Relaxed structures: RuSi2

In RuSi2, every Si atom was replaced by Ga, Ge, Sn or Pb. Each began in the structure of RuSi2, and the atoms and the lattice relaxed within its symmetry.

RuSi2 (P4/mmm), relaxed in OFR2 (VASP):
{"group": "P4/mmm", "cell": {"a": 2.857, "c": 5.231}, "sites": [["Ru", "1a", 0, 0, 0], ["Si", "2h", 0.5, 0.5, 0.2787]]}

RuGa2 (P4/mmm), relaxed in r2SCAN (VASP):
{"group": "P4/mmm", "cell": {"a": 2.993, "c": 5.44}, "sites": [["Ga", "2h", 0.5, 0.5, 0.2677], ["Ru", "1a", 0, 0, 0]]}

RuGa2 (P4/mmm), relaxed in PBEsol (GPAW):
{"group": "P4/mmm", "cell": {"a": 2.934, "c": 5.573}, "sites": [["Ga", "2h", 0.5, 0.5, 0.2721], ["Ru", "1a", 0, 0, 0]]}

RuGa2 (P4/mmm), relaxed in OFR2 (VASP):
{"group": "P4/mmm", "cell": {"a": 2.955, "c": 5.46}, "sites": [["Ga", "2h", 0.5, 0.5, 0.2712], ["Ru", "1a", 0, 0, 0]]}

RuGe2 (P4/mmm), relaxed in PBEsol (GPAW):
{"group": "P4/mmm", "cell": {"a": 2.949, "c": 5.489}, "sites": [["Ge", "2h", 0.5, 0.5, 0.2757], ["Ru", "1a", 0, 0, 0]]}

RuGe2 (P4/mmm), relaxed in OFR2 (VASP):
{"group": "P4/mmm", "cell": {"a": 2.958, "c": 5.48}, "sites": [["Ge", "2h", 0.5, 0.5, 0.2759], ["Ru", "1a", 0, 0, 0]]}

RuSn2 (P4/mmm), relaxed in r2SCAN (VASP):
{"group": "P4/mmm", "cell": {"a": 3.178, "c": 6.131}, "sites": [["Ru", "1a", 0, 0, 0], ["Sn", "2h", 0.5, 0.5, 0.2667]]}

RuSn2 (P4/mmm), relaxed in PBEsol (GPAW):
{"group": "P4/mmm", "cell": {"a": 3.152, "c": 6.093}, "sites": [["Ru", "1a", 0, 0, 0], ["Sn", "2h", 0.5, 0.5, 0.2676]]}

RuSn2 (P4/mmm), relaxed in OFR2 (VASP):
{"group": "P4/mmm", "cell": {"a": 3.161, "c": 6.099}, "sites": [["Ru", "1a", 0, 0, 0], ["Sn", "2h", 0.5, 0.5, 0.2673]]}

RuPb2 (P4/mmm), relaxed in PBEsol (GPAW):
{"group": "P4/mmm", "cell": {"a": 3.257, "c": 6.505}, "sites": [["Pb", "2h", 0.5, 0.5, 0.2603], ["Ru", "1a", 0, 0, 0]]}

RuPb2 (P4/mmm), relaxed in LDA (VASP):
{"group": "P4/mmm", "cell": {"a": 3.236, "c": 6.459}, "sites": [["Pb", "2h", 0.5, 0.5, 0.2607], ["Ru", "1a", 0, 0, 0]]}

RuPb2 (P4/mmm), relaxed in OFR2 (VASP):
{"group": "P4/mmm", "cell": {"a": 3.268, "c": 6.54}, "sites": [["Pb", "2h", 0.5, 0.5, 0.2591], ["Ru", "1a", 0, 0, 0]]}

RuGe2 (P4/mmm), held on the lattice of RuSi2, relaxed in r2SCAN (VASP):
{"group": "P4/mmm", "cell": {"a": 2.863, "c": 5.233}, "sites": [["Ge", "2h", 0.5, 0.5, 0.28], ["Ru", "1a", 0, 0, 0]]}

RuGe2 (P4/mmm), held on the lattice of RuSi2, relaxed in PBEsol (GPAW):
{"group": "P4/mmm", "cell": {"a": 2.851, "c": 5.251}, "sites": [["Ge", "2h", 0.5, 0.5, 0.28], ["Ru", "1a", 0, 0, 0]]}

RuGe2 (P4/mmm), held on the lattice of RuSi2, relaxed in OFR2 (VASP):
{"group": "P4/mmm", "cell": {"a": 2.857, "c": 5.23}, "sites": [["Ge", "2h", 0.5, 0.5, 0.2804], ["Ru", "1a", 0, 0, 0]]}
